Magnetic moments of Sr6Mn3SnO14 (Amm2)

The starting structure is that of Sr6Mn3FeO14 (Amm2), with Fe replaced by Sn.

Method
VASP relaxed the atoms and the lattice in PBE+U, with PBE PAW potentials (O, Mn_pv, Sr_sv, Sn_d), a 520 eV cutoff, Gaussian smearing of 0.05 eV, U = 3.9 eV on Mn d and 4×4×4 k-points along the computed cell's own vectors. r2SCAN was run once at that geometry, with no U, from the same starting spins. The spins are collinear and spin–orbit coupling is left out, so no moment has an orbital part. An atom's moment is the part within a sphere round it, so the atoms' moments needn't add up to the cell's. In a test, such moments on V to Ni lay typically 0.2 to 0.4 μB from measured ordered moments. In a test, a search of spin orders like the one below ended with antiparallel spins for three in four known antiferromagnets, and with parallel ones for seven in eight ferromagnets.

Computing times, on virtual CPUs of a shared Intel Xeon server
Method | k-points | Work | Runs | Total CPU time
PBE+U (VASP) | 4×4×4 | 1 cell of 24 atoms, relaxed | 5 | 5.6 h
r2SCAN (VASP) | 4×4×4 | 1 cell of 24 atoms, fixed geometry | 1 | 1.9 h
A total includes any relaxation, mostly from another method's geometry, and further runs for band edges, spin states, other properties or references, whose cells and meshes can differ.

In a metal, r2SCAN tends to overstate moments. The PBE+U formation energy is against the pure elements, each relaxed by the same method but with no U on Mn. It includes the fitted corrections of Wang et al. (2021) that the Materials Project uses: −0.687 eV for each O and −1.668 eV for each Mn. In a test on known compounds, such values lay typically 0.05 eV per atom from measured enthalpies, and over 0.18 in one case of ten. It doesn't show whether the crystal is stable against other compounds.

Structure
The crystal is orthorhombic, Amm2 (No. 38), with a = 5.574 Å, b = 5.574 Å, c = 20.394 Å. These and the sites are of the conventional cell, and the computed one has 24 atoms.

Element | Site | Position | Spin moment in PBE+U (μB) | Spin moment in r2SCAN (μB)
O | 2a | 0, 0, 0.1933 | −0.06 | −0.03
O | 2b | 1/2, 0, 0.6983 | −0.01 | 0.00
O | 2b | 1/2, 0, 0.3074 | −0.04 | 0.01
O | 2a | 0, 0, 0.8077 | −0.05 | 0.00
O | 2b | 1/2, 0, 0.4967 | 0.00 | 0.02
O | 2a | 0, 0, 0.9989 | 0.04 | 0.07
O | 8f | 0.2408, 0.2407, 0.0967 | 0.00 | 0.02
O | 8f | 0.2495, 0.2496, 0.4036 | −0.05 | 0.02
Mn | 2a | 0, 0, 0.0974 | 3.04 | 2.82
Mn | 2a | 0, 0, 0.9018 | 3.27 | 2.87
Mn | 2b | 1/2, 0, 0.4006 | 3.26 | 2.87
Sr | 2a | 0, 0, 0.4964 | 0.01 | 0.00
Sr | 2b | 1/2, 0, 0.9967 | 0.00 | 0.00
Sr | 2b | 1/2, 0, 0.1852 | 0.00 | 0.00
Sr | 2a | 0, 0, 0.6855 | 0.00 | 0.00
Sr | 2a | 0, 0, 0.3173 | 0.00 | 0.00
Sr | 2b | 1/2, 0, 0.8188 | 0.00 | 0.00
Sn | 2b | 1/2, 0, 0.5970 | −0.02 | −0.02

Results
Net spin moment of the 24-atom cell: PBE+U gives 9.53 μB, r2SCAN gives 9.12 μB
Formation energy: PBE+U gives −2.623 eV/atom
Volume: PBE+U gives 13.20 Å³ per atom

In PBE+U the state given has parallel spins, and no gap or one of under 0.1 eV. Its spins started with sizes of 5 μB on Mn. The crystal was first relaxed from a start with parallel spins, and two other patterns of signs were then tried at that geometry. The first state is the one given. The nearest other had antiparallel spins that don't cancel, with a net moment of 3.12 μB for this cell, and lay within 1 meV per atom of Mn of it, above or below. So small a difference leaves the true order open. The relaxation kept the symmetry of the atoms and their starting spins. Any distortions of under 0.02 Å were then averaged out.